Relaxed structures: Cs2NaTbCl6

In Cs2NaTbCl6, every Tb atom was replaced by Sc or In. Each began in the structure of Cs2NaTbCl6, and the atoms and the lattice relaxed within its symmetry.

Cs2NaTbCl6 (Fm-3m), spin-polarized, relaxed in PBEsol (VASP):
{"group": "Fm-3m", "cell": {"a": 10.677}, "sites": [["Cl", "24e", 0, 0, 0.255], ["Cs", "8c", 0.25, 0.25, 0.25], ["Na", "4a", 0, 0, 0], ["Tb", "4b", 0, 0, 0.5]]}

Cs2NaTbCl6 (Fm-3m), spin-polarized, relaxed in PBEsol+U+D3(BJ) (our DFT code):
{"group": "Fm-3m", "cell": {"a": 10.51}, "sites": [["Cl", "24e", 0, 0, 0.2526], ["Cs", "8c", 0.25, 0.25, 0.25], ["Na", "4a", 0, 0, 0], ["Tb", "4b", 0, 0, 0.5]]}

Cs2NaTbCl6 (Fm-3m), spin-polarized, relaxed in r2SCAN (our DFT code):
{"group": "Fm-3m", "cell": {"a": 10.771}, "sites": [["Cl", "24e", 0, 0, 0.2548], ["Cs", "8c", 0.25, 0.25, 0.25], ["Na", "4a", 0, 0, 0], ["Tb", "4b", 0, 0, 0.5]]}

Cs2NaTbCl6 (Fm-3m), spin-polarized, relaxed in r2SCANh (our DFT code):
{"group": "Fm-3m", "cell": {"a": 10.765}, "sites": [["Cl", "24e", 0, 0, 0.2547], ["Cs", "8c", 0.25, 0.25, 0.25], ["Na", "4a", 0, 0, 0], ["Tb", "4b", 0, 0, 0.5]]}

Cs2NaTbCl6 (Fm-3m), spin-polarized, relaxed in HSE06 (our DFT code):
{"group": "Fm-3m", "cell": {"a": 10.87}, "sites": [["Cl", "24e", 0, 0, 0.2563], ["Cs", "8c", 0.25, 0.25, 0.25], ["Na", "4a", 0, 0, 0], ["Tb", "4b", 0, 0, 0.5]]}

Cs2NaScCl6 (Fm-3m), relaxed in PBEsol (VASP):
{"group": "Fm-3m", "cell": {"a": 10.419}, "sites": [["Cl", "24e", 0, 0, 0.2627], ["Cs", "8c", 0.25, 0.25, 0.25], ["Na", "4a", 0, 0, 0], ["Sc", "4b", 0, 0, 0.5]]}

Cs2NaScCl6 (Fm-3m), relaxed in PBEsol+U+D3(BJ) (our DFT code):
{"group": "Fm-3m", "cell": {"a": 10.24}, "sites": [["Cl", "24e", 0, 0, 0.2605], ["Cs", "8c", 0.25, 0.25, 0.25], ["Na", "4a", 0, 0, 0], ["Sc", "4b", 0, 0, 0.5]]}

Cs2NaScCl6 (Fm-3m), relaxed in r2SCAN (our DFT code):
{"group": "Fm-3m", "cell": {"a": 10.513}, "sites": [["Cl", "24e", 0, 0, 0.2628], ["Cs", "8c", 0.25, 0.25, 0.25], ["Na", "4a", 0, 0, 0], ["Sc", "4b", 0, 0, 0.5]]}

Cs2NaScCl6 (Fm-3m), relaxed in r2SCANh (our DFT code):
{"group": "Fm-3m", "cell": {"a": 10.498}, "sites": [["Cl", "24e", 0, 0, 0.2628], ["Cs", "8c", 0.25, 0.25, 0.25], ["Na", "4a", 0, 0, 0], ["Sc", "4b", 0, 0, 0.5]]}

Cs2NaScCl6 (Fm-3m), held on the lattice of Cs2NaTbCl6, relaxed in PBEsol (VASP):
{"group": "Fm-3m", "cell": {"a": 10.678}, "sites": [["Cl", "24e", 0, 0, 0.2664], ["Cs", "8c", 0.25, 0.25, 0.25], ["Na", "4a", 0, 0, 0], ["Sc", "4b", 0, 0, 0.5]]}

Cs2NaScCl6 (Fm-3m), held on the lattice of Cs2NaTbCl6, relaxed in PBEsol+U+D3(BJ) (our DFT code):
{"group": "Fm-3m", "cell": {"a": 10.51}, "sites": [["Cl", "24e", 0, 0, 0.2641], ["Cs", "8c", 0.25, 0.25, 0.25], ["Na", "4a", 0, 0, 0], ["Sc", "4b", 0, 0, 0.5]]}

Cs2NaScCl6 (Fm-3m), held on the lattice of Cs2NaTbCl6, relaxed in r2SCAN (our DFT code):
{"group": "Fm-3m", "cell": {"a": 10.771}, "sites": [["Cl", "24e", 0, 0, 0.2665], ["Cs", "8c", 0.25, 0.25, 0.25], ["Na", "4a", 0, 0, 0], ["Sc", "4b", 0, 0, 0.5]]}

Cs2NaScCl6 (Fm-3m), held on the lattice of Cs2NaTbCl6, relaxed in r2SCANh (our DFT code):
{"group": "Fm-3m", "cell": {"a": 10.765}, "sites": [["Cl", "24e", 0, 0, 0.2666], ["Cs", "8c", 0.25, 0.25, 0.25], ["Na", "4a", 0, 0, 0], ["Sc", "4b", 0, 0, 0.5]]}

Cs2NaScCl6 (Fm-3m), held on the lattice of Cs2NaTbCl6, relaxed in HSE06 (our DFT code):
{"group": "Fm-3m", "cell": {"a": 10.87}, "sites": [["Cl", "24e", 0, 0, 0.2686], ["Cs", "8c", 0.25, 0.25, 0.25], ["Na", "4a", 0, 0, 0], ["Sc", "4b", 0, 0, 0.5]]}
